Ca2CuWO6 (C2/m)

This crystal was built from Sr2CuWO6 (C2/m) by replacing Sr by Ca.

The geometry is from r2SCAN (VASP, 520 eV cutoff) under symmetry constraints. Single-point runs followed with the hybrid HSE06 (VASP). Values from PBEsol (VASP) follow a separate relaxation.

Computing times, on virtual CPUs of a shared Intel Xeon server
Method | k-points | One run
r2SCAN (VASP) | 7×7×7 | not given
r2SCAN (GPAW) | 7×7×7 | 12 min on 8 CPUs
PBEsol (VASP) | 7×7×7 | not given
HSE06 (VASP) | 4×4×4 | not given
One run is the wall time to compute the 10-atom cell from scratch, at fixed geometry with those k-points, plus any analysis of its bands, orbitals and charges, which differs between methods.

Spin-orbit coupling is left out of the properties listed below, though the crystal holds W. The spins were started parallel, and another order may lie lower.

Band gap (eV): r2SCAN gives 0.90, HSE06 gives 3.15, PBEsol gives 0.00
Formation energy (eV/atom): r2SCAN gives −2.508, PBEsol gives −2.337
Spin moment per atom (μB): r2SCAN gives 0.10, HSE06 gives 0.10, PBEsol gives 0.10
Volume per atom (Å³): r2SCAN gives 11.94, PBEsol gives 11.84

In r2SCAN the valence edge is mainly Cu d and O p; the conduction edge is mainly Cu d. PBEsol+DMFT in the program w2dynamics has no result, as its Monte Carlo chains kept copper's hole in too low an orbital.

At 0 K, the machine-learned potential SevenNet-l3i5 finds it unstable, with imaginary vibration at the zone centre (down to 35i cm⁻¹).

data_Ca2CuWO6
_symmetry_space_group_name_H-M 'C2/m'
_symmetry_Int_Tables_number 12
_cell_length_a 9.868
_cell_length_b 5.357
_cell_length_c 5.33
_cell_angle_alpha 90
_cell_angle_beta 122.09
_cell_angle_gamma 90
loop_
_atom_site_label
_atom_site_fract_x
_atom_site_fract_y
_atom_site_fract_z
O1 0.2837 0 0.1797
O2 0.0578 0.2493 0.3106
Cu1 0 0 0
Ca1 0.2484 0 0.7226
W1 0 0.5 0.5

Ca has 5 O at 2.27 to 2.42 Å; Cu has 6 O at 1.96 to 2.43 Å; W has 6 O at 1.90 to 1.94 Å.